Relaxed structures: La3Y3InGa2Ge3

Biaxial strain was applied to La3Y3InGa2Ge3 in the (001) plane. Positive strain is tensile. Indices refer to the conventional cell of the ordered crystal (C2). The atoms and the rest of the lattice relaxed, so that the only stress is the imposed one.

La3Y3InGa2Ge3 (C2), relaxed in r2SCAN+rVV10+SOC (our DFT code):
{"group": "C2", "cell": {"a": 9.375, "b": 11.246, "c": 6.088, "beta": 104.19}, "sites": [["Ga", "4c", 0.17, 0.7603, 0.3357], ["Ge", "2b", 0, 0.6143, 0.5], ["Ge", "4c", 0.1699, 0.1082, 0.8269], ["In", "2a", 0, 0.2667, 0], ["La", "2b", 0, 0.3364, 0.5], ["La", "4c", 0.1583, 0.8328, 0.8317], ["Y", "2a", 0, 0.5584, 0], ["Y", "4c", 0.1693, 0.0537, 0.3328]]}

La3Y3InGa2Ge3 (C2), relaxed in HISS (our DFT code):
{"group": "C2", "cell": {"a": 9.41, "b": 11.259, "c": 6.114, "beta": 104.09}, "sites": [["Ga", "4c", 0.1694, 0.7598, 0.3351], ["Ge", "2b", 0, 0.615, 0.5], ["Ge", "4c", 0.1699, 0.109, 0.8274], ["In", "2a", 0, 0.2661, 0], ["La", "2b", 0, 0.3354, 0.5], ["La", "4c", 0.1589, 0.8323, 0.8318], ["Y", "2a", 0, 0.5585, 0], ["Y", "4c", 0.1695, 0.0543, 0.3332]]}

La3Y3InGa2Ge3 (C2), relaxed in LDA (CP2K):
{"group": "C2", "cell": {"a": 9.205, "b": 11.112, "c": 5.974, "beta": 104.3}, "sites": [["Ga", "4c", 0.1704, 0.0935, 0.8368], ["Ge", "2a", 0, 0.948, 0], ["Ge", "4c", 0.17, 0.4418, 0.3264], ["In", "2b", 0, 0.5995, 0.5], ["La", "2a", 0, 0.6713, 0], ["La", "4c", 0.158, 0.1671, 0.3319], ["Y", "2b", 0, 0.8905, 0.5], ["Y", "4c", 0.1691, 0.3858, 0.8324]]}

La3Y3InGa2Ge3 (C2), -3% biaxial strain in the (001) plane, relaxed in r2SCAN (our DFT code):
{"group": "C2", "cell": {"a": 9.132, "b": 10.952, "c": 6.183, "beta": 102.7}, "sites": [["Ga", "4c", 0.17, 0.7621, 0.3361], ["Ge", "2b", 0, 0.6148, 0.5], ["Ge", "4c", 0.1696, 0.1079, 0.8249], ["In", "2a", 0, 0.2682, 0], ["La", "2b", 0, 0.3355, 0.5], ["La", "4c", 0.1583, 0.8319, 0.832], ["Y", "2a", 0, 0.5585, 0], ["Y", "4c", 0.1691, 0.0525, 0.3334]]}

La3Y3InGa2Ge3 (C2), -3% biaxial strain in the (001) plane, relaxed in PBEsol (our DFT code):
{"group": "C2", "cell": {"a": 9.011, "b": 10.846, "c": 6.094, "beta": 102.67}, "sites": [["Ga", "4c", 0.1706, 0.7628, 0.3372], ["Ge", "2b", 0, 0.6149, 0.5], ["Ge", "4c", 0.1695, 0.1078, 0.8246], ["In", "2a", 0, 0.2684, 0], ["La", "2b", 0, 0.3365, 0.5], ["La", "4c", 0.1578, 0.8324, 0.8322], ["Y", "2a", 0, 0.5576, 0], ["Y", "4c", 0.169, 0.0512, 0.3329]]}

La3Y3InGa2Ge3 (C2), -3% biaxial strain in the (001) plane, relaxed in HSE06 (our DFT code):
{"group": "C2", "cell": {"a": 9.138, "b": 10.942, "c": 6.182, "beta": 102.83}, "sites": [["Ga", "4c", 0.1697, 0.7624, 0.3356], ["Ge", "2b", 0, 0.6149, 0.5], ["Ge", "4c", 0.1696, 0.1082, 0.8255], ["In", "2a", 0, 0.268, 0], ["La", "2b", 0, 0.3353, 0.5], ["La", "4c", 0.1588, 0.8319, 0.8319], ["Y", "2a", 0, 0.5579, 0], ["Y", "4c", 0.1691, 0.0522, 0.3337]]}

La3Y3InGa2Ge3 (C2), -3% biaxial strain in the (001) plane, relaxed in HISS (our DFT code):
{"group": "C2", "cell": {"a": 9.127, "b": 10.923, "c": 6.178, "beta": 102.76}, "sites": [["Ga", "4c", 0.1695, 0.095, 0.8355], ["Ge", "2a", 0, 0.9488, 0], ["Ge", "4c", 0.1697, 0.4422, 0.3255], ["In", "2b", 0, 0.6006, 0.5], ["La", "2a", 0, 0.6685, 0], ["La", "4c", 0.159, 0.1653, 0.3319], ["Y", "2b", 0, 0.8914, 0.5], ["Y", "4c", 0.1691, 0.3857, 0.8339]]}

La3Y3InGa2Ge3 (C2), -1.5% biaxial strain in the (001) plane, relaxed in r2SCAN (our DFT code):
{"group": "C2", "cell": {"a": 9.273, "b": 11.121, "c": 6.148, "beta": 103.47}, "sites": [["Ga", "4c", 0.17, 0.7611, 0.3357], ["Ge", "2b", 0, 0.6145, 0.5], ["Ge", "4c", 0.1698, 0.108, 0.826], ["In", "2a", 0, 0.2675, 0], ["La", "2b", 0, 0.3358, 0.5], ["La", "4c", 0.1583, 0.8323, 0.8318], ["Y", "2a", 0, 0.5586, 0], ["Y", "4c", 0.1693, 0.0533, 0.3332]]}

La3Y3InGa2Ge3 (C2), -1.5% biaxial strain in the (001) plane, relaxed in PBEsol (our DFT code):
{"group": "C2", "cell": {"a": 9.15, "b": 11.014, "c": 6.059, "beta": 103.53}, "sites": [["Ga", "4c", 0.1706, 0.0951, 0.8367], ["Ge", "2a", 0, 0.9481, 0], ["Ge", "4c", 0.1696, 0.4415, 0.3257], ["In", "2b", 0, 0.6008, 0.5], ["La", "2a", 0, 0.6703, 0], ["La", "4c", 0.1579, 0.1663, 0.3318], ["Y", "2b", 0, 0.8908, 0.5], ["Y", "4c", 0.1691, 0.3851, 0.8327]]}

La3Y3InGa2Ge3 (C2), -1.5% biaxial strain in the (001) plane, relaxed in HSE06 (our DFT code):
{"group": "C2", "cell": {"a": 9.279, "b": 11.112, "c": 6.149, "beta": 103.56}, "sites": [["Ga", "4c", 0.1697, 0.7615, 0.3353], ["Ge", "2b", 0, 0.6147, 0.5], ["Ge", "4c", 0.1697, 0.1084, 0.8265], ["In", "2a", 0, 0.2674, 0], ["La", "2b", 0, 0.3355, 0.5], ["La", "4c", 0.1588, 0.8322, 0.8318], ["Y", "2a", 0, 0.558, 0], ["Y", "4c", 0.1693, 0.053, 0.3334]]}

La3Y3InGa2Ge3 (C2), -1.5% biaxial strain in the (001) plane, relaxed in HISS (our DFT code):
{"group": "C2", "cell": {"a": 9.268, "b": 11.092, "c": 6.146, "beta": 103.46}, "sites": [["Ga", "4c", 0.1695, 0.0941, 0.8352], ["Ge", "2a", 0, 0.9486, 0], ["Ge", "4c", 0.1698, 0.4423, 0.3265], ["In", "2b", 0, 0.6001, 0.5], ["La", "2a", 0, 0.6687, 0], ["La", "4c", 0.1589, 0.1655, 0.3319], ["Y", "2b", 0, 0.8915, 0.5], ["Y", "4c", 0.1693, 0.3865, 0.8336]]}

La3Y3InGa2Ge3 (C2), +1.5% biaxial strain in the (001) plane, relaxed in r2SCAN (our DFT code):
{"group": "C2", "cell": {"a": 9.556, "b": 11.46, "c": 6.084, "beta": 104.82}, "sites": [["Ga", "4c", 0.1699, 0.0924, 0.8352], ["Ge", "2a", 0, 0.9471, 0], ["Ge", "4c", 0.1701, 0.4412, 0.3278], ["In", "2b", 0, 0.5994, 0.5], ["La", "2a", 0, 0.6695, 0], ["La", "4c", 0.1582, 0.1658, 0.3316], ["Y", "2b", 0, 0.8928, 0.5], ["Y", "4c", 0.1697, 0.3892, 0.8327]]}

La3Y3InGa2Ge3 (C2), +1.5% biaxial strain in the (001) plane, relaxed in PBEsol (our DFT code):
{"group": "C2", "cell": {"a": 9.428, "b": 11.349, "c": 5.998, "beta": 105.07}, "sites": [["Ga", "4c", 0.1705, 0.0928, 0.8363], ["Ge", "2a", 0, 0.9478, 0], ["Ge", "4c", 0.1699, 0.4417, 0.3274], ["In", "2b", 0, 0.5989, 0.5], ["La", "2a", 0, 0.6711, 0], ["La", "4c", 0.1578, 0.1668, 0.3315], ["Y", "2b", 0, 0.8914, 0.5], ["Y", "4c", 0.1695, 0.3871, 0.8324]]}

La3Y3InGa2Ge3 (C2), +1.5% biaxial strain in the (001) plane, relaxed in HSE06 (our DFT code):
{"group": "C2", "cell": {"a": 9.562, "b": 11.45, "c": 6.087, "beta": 104.84}, "sites": [["Ga", "4c", 0.1696, 0.7595, 0.335], ["Ge", "2b", 0, 0.6141, 0.5], ["Ge", "4c", 0.1699, 0.1083, 0.8281], ["In", "2a", 0, 0.2659, 0], ["La", "2b", 0, 0.3358, 0.5], ["La", "4c", 0.1587, 0.8323, 0.8317], ["Y", "2a", 0, 0.5589, 0], ["Y", "4c", 0.1696, 0.0554, 0.3329]]}

La3Y3InGa2Ge3 (C2), +1.5% biaxial strain in the (001) plane, relaxed in HISS (our DFT code):
{"group": "C2", "cell": {"a": 9.55, "b": 11.43, "c": 6.084, "beta": 104.69}, "sites": [["Ga", "4c", 0.1693, 0.7588, 0.3349], ["Ge", "2b", 0, 0.6147, 0.5], ["Ge", "4c", 0.17, 0.109, 0.8281], ["In", "2a", 0, 0.2654, 0], ["La", "2b", 0, 0.3355, 0.5], ["La", "4c", 0.1589, 0.8322, 0.8318], ["Y", "2a", 0, 0.5591, 0], ["Y", "4c", 0.1697, 0.0556, 0.333]]}

La3Y3InGa2Ge3 (C2), +3% biaxial strain in the (001) plane, relaxed in r2SCAN (our DFT code):
{"group": "C2", "cell": {"a": 9.697, "b": 11.629, "c": 6.054, "beta": 105.43}, "sites": [["Ga", "4c", 0.1698, 0.7578, 0.3351], ["Ge", "2b", 0, 0.6133, 0.5], ["Ge", "4c", 0.1702, 0.1077, 0.8284], ["In", "2a", 0, 0.2652, 0], ["La", "2b", 0, 0.3363, 0.5], ["La", "4c", 0.158, 0.8323, 0.8316], ["Y", "2a", 0, 0.5604, 0], ["Y", "4c", 0.1699, 0.0575, 0.3325]]}

La3Y3InGa2Ge3 (C2), +3% biaxial strain in the (001) plane, relaxed in PBEsol (our DFT code):
{"group": "C2", "cell": {"a": 9.568, "b": 11.517, "c": 5.969, "beta": 105.82}, "sites": [["Ga", "4c", 0.1706, 0.7582, 0.3363], ["Ge", "2b", 0, 0.6142, 0.5], ["Ge", "4c", 0.17, 0.1084, 0.8281], ["In", "2a", 0, 0.2647, 0], ["La", "2b", 0, 0.3381, 0.5], ["La", "4c", 0.1576, 0.8334, 0.8315], ["Y", "2a", 0, 0.5587, 0], ["Y", "4c", 0.1698, 0.0551, 0.3323]]}

La3Y3InGa2Ge3 (C2), +3% biaxial strain in the (001) plane, relaxed in r2SCAN+rVV10+SOC (our DFT code):
{"group": "C2", "cell": {"a": 9.656, "b": 11.583, "c": 6.029, "beta": 105.49}, "sites": [["Ga", "4c", 0.1699, 0.0914, 0.8354], ["Ge", "2a", 0, 0.9469, 0], ["Ge", "4c", 0.1701, 0.4413, 0.3283], ["In", "2b", 0, 0.5984, 0.5], ["La", "2a", 0, 0.6702, 0], ["La", "4c", 0.1581, 0.1661, 0.3316], ["Y", "2b", 0, 0.893, 0.5], ["Y", "4c", 0.1697, 0.3899, 0.8324]]}

La3Y3InGa2Ge3 (C2), +3% biaxial strain in the (001) plane, relaxed in HSE06 (our DFT code):
{"group": "C2", "cell": {"a": 9.703, "b": 11.619, "c": 6.057, "beta": 105.41}, "sites": [["Ga", "4c", 0.1695, 0.0917, 0.8349], ["Ge", "2a", 0, 0.9472, 0], ["Ge", "4c", 0.17, 0.4416, 0.3287], ["In", "2b", 0, 0.5984, 0.5], ["La", "2a", 0, 0.6693, 0], ["La", "4c", 0.1587, 0.1655, 0.3317], ["Y", "2b", 0, 0.8931, 0.5], ["Y", "4c", 0.1698, 0.3902, 0.8327]]}

La3Y3InGa2Ge3 (C2), +3% biaxial strain in the (001) plane, relaxed in HISS (our DFT code):
{"group": "C2", "cell": {"a": 9.691, "b": 11.599, "c": 6.055, "beta": 105.23}, "sites": [["Ga", "4c", 0.1693, 0.091, 0.8348], ["Ge", "2a", 0, 0.9477, 0], ["Ge", "4c", 0.1702, 0.4422, 0.3287], ["In", "2b", 0, 0.5978, 0.5], ["La", "2a", 0, 0.669, 0], ["La", "4c", 0.1589, 0.1653, 0.3318], ["Y", "2b", 0, 0.8933, 0.5], ["Y", "4c", 0.1698, 0.3904, 0.8329]]}

La3Y3InGa2Ge3 (C2), +3% biaxial strain in the (001) plane, relaxed in LDA (CP2K):
{"group": "C2", "cell": {"a": 9.481, "b": 11.445, "c": 5.914, "beta": 105.78}, "sites": [["Ga", "4c", 0.1706, 0.7577, 0.3366], ["Ge", "2b", 0, 0.6141, 0.5], ["Ge", "4c", 0.1703, 0.1084, 0.8279], ["In", "2a", 0, 0.2641, 0], ["La", "2b", 0, 0.3388, 0.5], ["La", "4c", 0.1576, 0.834, 0.8317], ["Y", "2a", 0, 0.5582, 0], ["Y", "4c", 0.1697, 0.0551, 0.3321]]}

La3Y3InGa2Ge3 (C2), +3% biaxial strain in the (001) plane, other dimensions held, relaxed in r2SCAN (our DFT code):
{"group": "C2", "cell": {"a": 9.697, "b": 11.629, "c": 6.127, "beta": 104.58}, "sites": [["Ga", "4c", 0.1695, 0.7584, 0.3345], ["Ge", "2b", 0, 0.6133, 0.5], ["Ge", "4c", 0.1704, 0.1075, 0.8284], ["In", "2a", 0, 0.2656, 0], ["La", "2b", 0, 0.3353, 0.5], ["La", "4c", 0.1584, 0.8317, 0.8312], ["Y", "2a", 0, 0.5607, 0], ["Y", "4c", 0.1699, 0.0579, 0.3331]]}

La3Y3InGa2Ge3 (C2), +3% biaxial strain in the (001) plane, other dimensions held, relaxed in PBEsol (our DFT code):
{"group": "C2", "cell": {"a": 9.568, "b": 11.517, "c": 6.039, "beta": 104.73}, "sites": [["Ga", "4c", 0.1701, 0.7589, 0.3353], ["Ge", "2b", 0, 0.6142, 0.5], ["Ge", "4c", 0.1703, 0.108, 0.8282], ["In", "2a", 0, 0.2652, 0], ["La", "2b", 0, 0.3369, 0.5], ["La", "4c", 0.158, 0.8326, 0.831], ["Y", "2a", 0, 0.5592, 0], ["Y", "4c", 0.1697, 0.0557, 0.3328]]}

La3Y3InGa2Ge3 (C2), +3% biaxial strain in the (001) plane, other dimensions held, relaxed in HSE06 (our DFT code):
{"group": "C2", "cell": {"a": 9.703, "b": 11.619, "c": 6.129, "beta": 104.64}, "sites": [["Ga", "4c", 0.1692, 0.0922, 0.8344], ["Ge", "2a", 0, 0.9472, 0], ["Ge", "4c", 0.1702, 0.4413, 0.3287], ["In", "2b", 0, 0.5988, 0.5], ["La", "2a", 0, 0.6683, 0], ["La", "4c", 0.1589, 0.1649, 0.3314], ["Y", "2b", 0, 0.8934, 0.5], ["Y", "4c", 0.1698, 0.3905, 0.8332]]}

La3Y3InGa2Ge3 (C2), +3% biaxial strain in the (001) plane, other dimensions held, relaxed in HISS (our DFT code):
{"group": "C2", "cell": {"a": 9.692, "b": 11.599, "c": 6.125, "beta": 104.51}, "sites": [["Ga", "4c", 0.169, 0.0915, 0.8343], ["Ge", "2a", 0, 0.9477, 0], ["Ge", "4c", 0.1703, 0.442, 0.3287], ["In", "2b", 0, 0.5983, 0.5], ["La", "2a", 0, 0.6681, 0], ["La", "4c", 0.1591, 0.1648, 0.3316], ["Y", "2b", 0, 0.8935, 0.5], ["Y", "4c", 0.1699, 0.3907, 0.8333]]}
